Relaxed structures: InGa3Al2N6

In InGa3Al2N6, one Al atom in 4 was replaced by Mg, Zn or Ge. All runs used one cell of 24 atoms, in which the atoms and the lattice relaxed.

InGa3Al2N6 (C222), relaxed in r2SCAN+D3(BJ):
{"group": "C222", "cell": {"a": 4.525, "b": 13.564, "c": 4.522}, "sites": [["Al", "4h", 0, 0.329, 0.5], ["Ga", "2d", 0, 0, 0.5], ["Ga", "4g", 0, 0.17, 0], ["In", "2b", 0, 0.5, 0], ["N", "4k", 0.25, 0.25, 0.7434], ["N", "8l", 0.2403, 0.092, 0.2721]]}

Mg substituting for Al in InGa3Al2N6 (C222), 1 in 4, relaxed in r2SCAN:
24
Lattice="4.5697 -0.0051 -4.5445 -4.5762 0.0027 -4.551 -2.2923 6.8616 0.0002" pbc="T T T"
N -1.125 1.294 -8.057
N -1.283 5.692 -8.001
In -2.289 0.007 -6.821
In 2.276 0.012 -6.819
Ga 0.007 2.323 -6.813
Ga -2.294 4.536 -6.824
N -1.145 3.427 -5.657
N -3.314 5.678 -5.653
N -3.484 1.266 -5.594
N 1.094 1.255 -5.564
N 1.174 5.602 -5.591
Ga -2.274 6.847 -4.554
Ga 4.546 0.021 -4.536
Al -2.275 2.328 -4.543
Al 2.264 2.352 -4.549
Mg -4.581 4.508 -4.546
Al -0.006 4.514 -4.546
N -1.078 1.228 -3.526
N -1.187 5.591 -3.5
N -3.354 3.339 -3.379
N 1.131 3.434 -3.436
Ga -0.017 2.328 -2.279
Ga -2.292 4.51 -2.273
N -1.221 3.348 -1.175

Mg substituting for Al in InGa3Al2N6 (C222), 1 in 4, relaxed in PBEsol:
24
Lattice="4.5731 -0.0052 -4.5441 -4.5788 0.0033 -4.5498 -2.2943 6.8583 0" pbc="T T T"
N -1.124 1.291 -8.054
N -1.282 5.692 -7.999
In -2.289 0.008 -6.82
In 2.278 0.013 -6.817
Ga 0.007 2.32 -6.811
Ga -2.295 4.536 -6.823
N -1.146 3.426 -5.659
N -3.317 5.677 -5.655
N -3.487 1.264 -5.595
N 1.094 1.252 -5.564
N 1.177 5.603 -5.592
Ga -2.276 6.842 -4.552
Ga 4.549 0.022 -4.535
Al -2.276 2.326 -4.542
Al 2.266 2.351 -4.548
Mg -4.583 4.507 -4.544
Al -0.006 4.513 -4.546
N -1.078 1.225 -3.524
N -1.189 5.591 -3.497
N -3.357 3.338 -3.375
N 1.132 3.433 -3.433
Ga -0.017 2.326 -2.279
Ga -2.294 4.511 -2.272
N -1.221 3.347 -1.178

Mg substituting for Al in InGa3Al2N6 (C222), 1 in 4, relaxed in r2SCAN+D3(BJ):
24
Lattice="4.5553 -0.0052 -4.5296 -4.5621 0.0029 -4.5364 -2.2854 6.8415 0.0001" pbc="T T T"
N -1.122 1.29 -8.032
N -1.279 5.674 -7.977
In -2.282 0.007 -6.799
In 2.269 0.011 -6.797
Ga 0.007 2.317 -6.791
Ga -2.288 4.522 -6.802
N -3.473 1.263 -5.575
N -1.142 3.417 -5.639
N 1.171 5.585 -5.572
N -3.304 5.66 -5.634
N 1.091 1.252 -5.546
Ga 4.531 0.021 -4.521
Al -2.268 2.322 -4.529
Al 2.257 2.346 -4.534
Mg -4.567 4.495 -4.531
Al -0.007 4.5 -4.532
Ga -2.267 6.826 -4.539
N -1.075 1.225 -3.515
N -1.183 5.575 -3.489
N -3.344 3.331 -3.369
N 1.127 3.424 -3.425
Ga -0.017 2.321 -2.271
Ga -2.285 4.498 -2.265
N -1.217 3.339 -1.171

Zn substituting for Al in InGa3Al2N6 (C222), 1 in 4, relaxed in r2SCAN:
24
Lattice="4.5647 -0.0008 -4.52 -4.5615 0.0004 -4.5168 -2.2825 6.8697 0.0011" pbc="T T T"
N -1.112 1.286 -8.002
N -1.258 5.675 -7.967
In -2.277 0.002 -6.766
Ga 0.009 2.329 -6.776
Ga -2.279 4.528 -6.778
N -1.133 3.432 -5.62
N 1.179 5.612 -5.556
N -3.307 5.664 -5.59
N -3.469 1.265 -5.549
N 1.102 1.259 -5.54
Ga 4.539 0.025 -4.517
Al -2.263 2.335 -4.52
Al 2.266 2.353 -4.517
Zn -4.563 4.511 -4.515
Al 0.001 4.522 -4.519
Ga -2.256 6.867 -4.52
N -1.076 1.239 -3.498
N -1.175 5.603 -3.477
N -3.351 3.363 -3.366
N 1.133 3.438 -3.416
In -2.284 0.01 -2.27
Ga -0.006 2.333 -2.261
Ga -2.282 4.54 -2.257
N -1.206 3.37 -1.151

Zn substituting for Al in InGa3Al2N6 (C222), 1 in 4, relaxed in PBEsol:
24
Lattice="4.566 -0.0008 -4.5193 -4.5612 0.0007 -4.5145 -2.2829 6.8644 0.0013" pbc="T T T"
N -1.108 1.281 -7.997
N -1.25 5.667 -7.966
In -2.275 0.003 -6.763
Ga 0.01 2.328 -6.774
Ga -2.278 4.527 -6.776
N -1.133 3.43 -5.621
N 1.182 5.61 -5.556
N -3.313 5.656 -5.585
N -3.47 1.261 -5.549
N 1.101 1.256 -5.54
Ga 4.543 0.022 -4.516
Al -2.265 2.334 -4.518
Al 2.27 2.351 -4.516
Zn -4.563 4.509 -4.512
Al 0.002 4.52 -4.518
Ga -2.259 6.861 -4.519
N -1.076 1.237 -3.495
N -1.176 5.601 -3.475
N -3.357 3.367 -3.366
N 1.134 3.435 -3.412
In -2.284 0.01 -2.268
Ga -0.005 2.331 -2.26
Ga -2.282 4.538 -2.256
N -1.2 3.373 -1.15

Zn substituting for Al in InGa3Al2N6 (C222), 1 in 4, relaxed in r2SCAN+D3(BJ):
24
Lattice="4.551 -0.0009 -4.5055 -4.5476 0.0004 -4.502 -2.2756 6.8497 0.0013" pbc="T T T"
N -1.108 1.282 -7.976
N -1.254 5.657 -7.942
Ga 0.009 2.322 -6.754
Ga -2.272 4.514 -6.756
In -2.27 0.002 -6.743
N -1.13 3.422 -5.602
N -3.297 5.645 -5.57
N -3.459 1.262 -5.531
N 1.098 1.256 -5.521
N 1.176 5.595 -5.538
Ga 4.525 0.025 -4.503
Al -2.256 2.329 -4.505
Al 2.259 2.346 -4.502
Zn -4.549 4.497 -4.499
Al 0.001 4.508 -4.504
Ga -2.249 6.847 -4.505
N -1.073 1.236 -3.488
N -1.171 5.586 -3.466
N -3.341 3.354 -3.356
N 1.129 3.428 -3.405
In -2.277 0.011 -2.263
Ga -0.006 2.327 -2.254
Ga -2.275 4.528 -2.25
N -1.202 3.361 -1.147

Ge substituting for Al in InGa3Al2N6 (C222), 1 in 4, relaxed in r2SCAN:
24
Lattice="4.5685 0 -4.5771 -4.5512 -0.0001 -4.5599 -2.2799 6.8488 0.0044" pbc="T T T"
N -1.08 1.274 -8.101
N -1.168 5.583 -8.091
In 2.291 0.012 -6.843
Ga -0.002 2.311 -6.837
Ga -2.266 4.502 -6.847
N -1.131 3.419 -5.674
N -3.45 1.261 -5.608
N 1.108 1.272 -5.605
N -3.366 5.581 -5.604
N 1.195 5.585 -5.609
Ga 0.018 0.012 -4.557
Al -2.258 2.321 -4.578
Al 2.275 2.337 -4.56
Ge -4.55 4.514 -4.558
Al 0.008 4.51 -4.569
N -1.093 1.261 -3.521
N -3.413 3.412 -3.45
N 1.146 3.424 -3.461
N -1.178 5.584 -3.529
In 2.288 0.008 -2.303
Ga 0.019 2.313 -2.3
Ga -2.276 4.558 -2.281
N -1.135 3.419 -1.112
Ga -0.01 0.016 -0.012

Ge substituting for Al in InGa3Al2N6 (C222), 1 in 4, relaxed in PBEsol:
24
Lattice="4.5634 0.0001 -4.568 -4.5537 0 -4.5584 -2.2792 6.8478 0.0024" pbc="T T T"
N -1.083 1.266 -8.089
N -1.173 5.587 -8.08
In 2.289 0.012 -6.831
Ga -0.008 2.309 -6.831
Ga -2.271 4.498 -6.843
N -1.134 3.421 -5.672
N -3.455 1.259 -5.605
N 1.099 1.266 -5.603
N -3.372 5.584 -5.604
N 1.193 5.588 -5.602
Al -2.26 2.321 -4.574
Al 2.271 2.332 -4.553
Ge -4.552 4.513 -4.556
Al 0.004 4.511 -4.564
Ga 0.012 0.012 -4.55
N -1.095 1.26 -3.515
N 1.143 3.423 -3.454
N -1.184 5.587 -3.525
N -3.416 3.416 -3.447
In 2.279 0.008 -2.301
Ga 0.017 2.311 -2.296
Ga -2.277 4.557 -2.28
N -1.135 3.421 -1.112
Ga -0.008 0.016 -0.013

Ge substituting for Al in InGa3Al2N6 (C222), 1 in 4, relaxed in r2SCAN+D3(BJ):
24
Lattice="4.555 0.0001 -4.5614 -4.5381 -0.0002 -4.5447 -2.273 6.8275 0.0043" pbc="T T T"
N -1.076 1.27 -8.073
N -1.165 5.565 -8.064
In 2.284 0.012 -6.819
Ga -0.002 2.304 -6.814
Ga -2.26 4.489 -6.824
N -1.128 3.408 -5.655
N -3.441 1.257 -5.589
N 1.104 1.269 -5.586
N -3.356 5.563 -5.585
N 1.192 5.567 -5.589
Al -2.251 2.314 -4.562
Al 0.008 4.496 -4.554
Ga 0.018 0.012 -4.542
Al 2.268 2.33 -4.544
Ge -4.537 4.499 -4.543
N -1.09 1.257 -3.509
N -1.175 5.566 -3.517
N -3.403 3.402 -3.439
N 1.142 3.413 -3.448
In 2.281 0.008 -2.296
Ga 0.018 2.305 -2.292
Ga -2.27 4.544 -2.274
N -1.132 3.408 -1.108
Ga -0.01 0.016 -0.012
